Relaxed structures: Ti3NiSi4

In Ti3NiSi4, a fraction x of the Ti atoms was replaced by Hf. Every composition used one cell of 8 atoms with 3 of these sites, and the atoms and the lattice relaxed.

Ti3NiSi4 (Pm), relaxed in LDA (SIESTA):
{"group": "Pm", "cell": {"a": 4.916, "b": 3.836, "c": 5.878, "beta": 103.17}, "sites": [["Ni", "1a", 0.9663, 0, 0.0988], ["Si", "1a", 0.0758, 0, 0.5279], ["Si", "1a", 0.4388, 0, 0.0912], ["Si", "1b", 0.7244, 0.5, 0.0016], ["Si", "1b", 0.7664, 0.5, 0.4463], ["Ti", "1a", 0.6044, 0, 0.6899], ["Ti", "1b", 0.1719, 0.5, 0.8249], ["Ti", "1b", 0.2522, 0.5, 0.3195]]}

HfTi2NiSi4 (Pm), relaxed in LDA (SIESTA):
{"group": "Pm", "cell": {"a": 4.93, "b": 3.738, "c": 6.372, "beta": 101.01}, "sites": [["Hf", "1b", 0.2676, 0.5, 0.3165], ["Ni", "1a", 0.9588, 0, 0.0862], ["Si", "1a", 0.0863, 0, 0.543], ["Si", "1a", 0.4229, 0, 0.0598], ["Si", "1b", 0.7117, 0.5, 0.0023], ["Si", "1b", 0.7837, 0.5, 0.4644], ["Ti", "1a", 0.6118, 0, 0.7029], ["Ti", "1b", 0.157, 0.5, 0.8249]]}

Hf2TiNiSi4 (Pm), relaxed in r2SCAN (VASP):
{"group": "Pm", "cell": {"a": 5.036, "b": 3.699, "c": 6.826, "beta": 100.43}, "sites": [["Hf", "1a", 0.6106, 0, 0.7056], ["Hf", "1b", 0.2718, 0.5, 0.3178], ["Ni", "1a", 0.9636, 0, 0.0646], ["Si", "1a", 0.0856, 0, 0.5451], ["Si", "1a", 0.4163, 0, 0.0618], ["Si", "1b", 0.7088, 0.5, 0.0156], ["Si", "1b", 0.7934, 0.5, 0.4614], ["Ti", "1b", 0.15, 0.5, 0.8281]]}

Hf2TiNiSi4 (Pm), relaxed in PBEsol (VASP):
{"group": "Pm", "cell": {"a": 5.054, "b": 3.737, "c": 6.591, "beta": 101.16}, "sites": [["Hf", "1a", 0.6132, 0, 0.7035], ["Hf", "1b", 0.2719, 0.5, 0.317], ["Ni", "1a", 0.9635, 0, 0.0796], ["Si", "1a", 0.0842, 0, 0.5407], ["Si", "1a", 0.4136, 0, 0.0604], ["Si", "1b", 0.7127, 0.5, 0.0196], ["Si", "1b", 0.7904, 0.5, 0.4538], ["Ti", "1b", 0.1504, 0.5, 0.8253]]}

Hf2TiNiSi4 (Pm), relaxed in LDA (SIESTA):
{"group": "Pm", "cell": {"a": 5.029, "b": 3.723, "c": 6.492, "beta": 101.35}, "sites": [["Hf", "1a", 0.6137, 0, 0.7025], ["Hf", "1b", 0.2712, 0.5, 0.317], ["Ni", "1a", 0.9641, 0, 0.0833], ["Si", "1a", 0.0843, 0, 0.5397], ["Si", "1a", 0.4138, 0, 0.0613], ["Si", "1b", 0.7132, 0.5, 0.0187], ["Si", "1b", 0.7888, 0.5, 0.4521], ["Ti", "1b", 0.1509, 0.5, 0.8255]]}

Hf3NiSi4 (Pm), relaxed in r2SCAN (VASP) (doubtful):
{"group": "Pm", "cell": {"a": 5.071, "b": 3.733, "c": 6.926, "beta": 100.03}, "sites": [["Hf", "1a", 0.6092, 0, 0.7061], ["Hf", "1b", 0.1478, 0.5, 0.8262], ["Hf", "1b", 0.2742, 0.5, 0.3178], ["Ni", "1a", 0.9625, 0, 0.0685], ["Si", "1a", 0.0843, 0, 0.5336], ["Si", "1a", 0.424, 0, 0.0695], ["Si", "1b", 0.7086, 0.5, 0.0164], ["Si", "1b", 0.7894, 0.5, 0.4619]]}

Hf3NiSi4 (Pm), relaxed in LDA (SIESTA):
{"group": "Pm", "cell": {"a": 5.05, "b": 3.755, "c": 6.613, "beta": 100.97}, "sites": [["Hf", "1a", 0.611, 0, 0.7038], ["Hf", "1b", 0.1503, 0.5, 0.824], ["Hf", "1b", 0.2706, 0.5, 0.316], ["Ni", "1a", 0.9644, 0, 0.0843], ["Si", "1a", 0.0804, 0, 0.5274], ["Si", "1a", 0.4251, 0, 0.0708], ["Si", "1b", 0.715, 0.5, 0.0203], ["Si", "1b", 0.7831, 0.5, 0.4535]]}
